Relaxed structures: MnCoTe

A uniaxial stress strained MnCoTe along [111]. Positive strain is tensile. Indices refer to the conventional cell of the ordered crystal (F-43m). The atoms and the rest of the lattice relaxed, so that the only stress is the imposed one.

MnCoTe (F-43m), spin-polarized, relaxed in r2SCAN (our DFT code):
{"group": "F-43m", "cell": {"a": 5.845}, "sites": [["Co", "4d", 0.25, 0.25, 0.75], ["Mn", "4a", 0, 0, 0], ["Te", "4b", 0, 0, 0.5]]}

MnCoTe (F-43m), spin-polarized, relaxed in rMS-RPBEl (VASP):
{"group": "F-43m", "cell": {"a": 5.824}, "sites": [["Co", "4d", 0.25, 0.25, 0.75], ["Mn", "4a", 0, 0, 0], ["Te", "4b", 0, 0, 0.5]]}

MnCoTe (F-43m), -3% uniaxial strain along [111], spin-polarized, relaxed in r2SCAN (our DFT code):
{"group": "R3m", "cell": {"a": 4.171, "c": 9.821}, "sites": [["Co", "3a", 0, 0, 0.7504], ["Mn", "3a", 0, 0, 0.0025], ["Te", "3a", 0, 0, 0.4971]]}

MnCoTe (F-43m), -3% uniaxial strain along [111], spin-polarized, relaxed in PBEsol (our DFT code):
{"group": "R3m", "cell": {"a": 4.119, "c": 9.691}, "sites": [["Co", "3a", 0, 0, 0.7506], ["Mn", "3a", 0, 0, 0.0026], ["Te", "3a", 0, 0, 0.4968]]}

MnCoTe (F-43m), -3% uniaxial strain along [111], spin-polarized, relaxed in rMS-RPBEl (VASP):
{"group": "R3m", "cell": {"a": 4.158, "c": 9.785}, "sites": [["Co", "3a", 0, 0, 0.7501], ["Mn", "3a", 0, 0, 0.0031], ["Te", "3a", 0, 0, 0.4967]]}

MnCoTe (F-43m), -1.5% uniaxial strain along [111], spin-polarized, relaxed in r2SCAN (our DFT code):
{"group": "R3m", "cell": {"a": 4.152, "c": 9.973}, "sites": [["Co", "3a", 0, 0, 0.7502], ["Mn", "3a", 0, 0, 0.0012], ["Te", "3a", 0, 0, 0.4986]]}

MnCoTe (F-43m), -1.5% uniaxial strain along [111], spin-polarized, relaxed in PBEsol (our DFT code):
{"group": "R3m", "cell": {"a": 4.099, "c": 9.841}, "sites": [["Co", "3a", 0, 0, 0.7503], ["Mn", "3a", 0, 0, 0.0012], ["Te", "3a", 0, 0, 0.4985]]}

MnCoTe (F-43m), -1.5% uniaxial strain along [111], spin-polarized, relaxed in rMS-RPBEl (VASP):
{"group": "R3m", "cell": {"a": 4.137, "c": 9.937}, "sites": [["Co", "3a", 0, 0, 0.7502], ["Mn", "3a", 0, 0, 0.0012], ["Te", "3a", 0, 0, 0.4986]]}

MnCoTe (F-43m), +1.5% uniaxial strain along [111], spin-polarized, relaxed in r2SCAN (our DFT code):
{"group": "R3m", "cell": {"a": 4.115, "c": 10.276}, "sites": [["Co", "3a", 0, 0, 0.2502], ["Mn", "3a", 0, 0, 0.0011], ["Te", "3a", 0, 0, 0.4988]]}

MnCoTe (F-43m), +1.5% uniaxial strain along [111], spin-polarized, relaxed in PBEsol (our DFT code):
{"group": "R3m", "cell": {"a": 4.059, "c": 10.141}, "sites": [["Co", "3a", 0, 0, 0.2503], ["Mn", "3a", 0, 0, 0.0011], ["Te", "3a", 0, 0, 0.4986]]}

MnCoTe (F-43m), +1.5% uniaxial strain along [111], spin-polarized, relaxed in rMS-RPBEl (VASP):
{"group": "R3m", "cell": {"a": 4.1, "c": 10.239}, "sites": [["Co", "3a", 0, 0, 0.2501], ["Mn", "3a", 0, 0, 0.0012], ["Te", "3a", 0, 0, 0.4987]]}

MnCoTe (F-43m), +3% uniaxial strain along [111], spin-polarized, relaxed in r2SCAN (our DFT code):
{"group": "R3m", "cell": {"a": 4.098, "c": 10.428}, "sites": [["Co", "3a", 0, 0, 0.7497], ["Mn", "3a", 0, 0, 0.998], ["Te", "3a", 0, 0, 0.5023]]}

MnCoTe (F-43m), +3% uniaxial strain along [111], spin-polarized, relaxed in PBEsol (our DFT code):
{"group": "R3m", "cell": {"a": 4.04, "c": 10.29}, "sites": [["Co", "3a", 0, 0, 0.2505], ["Mn", "3a", 0, 0, 0.0021], ["Te", "3a", 0, 0, 0.4973]]}

MnCoTe (F-43m), +3% uniaxial strain along [111], spin-polarized, relaxed in rMS-RPBEl (VASP):
{"group": "R3m", "cell": {"a": 4.083, "c": 10.39}, "sites": [["Co", "3a", 0, 0, 0.2503], ["Mn", "3a", 0, 0, 0.0021], ["Te", "3a", 0, 0, 0.4976]]}

MnCoTe (F-43m), +3% uniaxial strain along [111], other dimensions held, spin-polarized, relaxed in r2SCAN (our DFT code):
{"group": "R3m", "cell": {"a": 4.133, "c": 10.428}, "sites": [["Co", "3a", 0, 0, 0.7498], ["Mn", "3a", 0, 0, 0.9985], ["Te", "3a", 0, 0, 0.5018]]}

MnCoTe (F-43m), +3% uniaxial strain along [111], other dimensions held, spin-polarized, relaxed in PBEsol (our DFT code):
{"group": "R3m", "cell": {"a": 4.079, "c": 10.29}, "sites": [["Co", "3a", 0, 0, 0.7496], ["Mn", "3a", 0, 0, 0.9984], ["Te", "3a", 0, 0, 0.502]]}

MnCoTe (F-43m), +3% uniaxial strain along [111], other dimensions held, spin-polarized, relaxed in rMS-RPBEl (VASP):
{"group": "R3m", "cell": {"a": 4.118, "c": 10.39}, "sites": [["Co", "3a", 0, 0, 0.2503], ["Mn", "3a", 0, 0, 0.0015], ["Te", "3a", 0, 0, 0.4983]]}
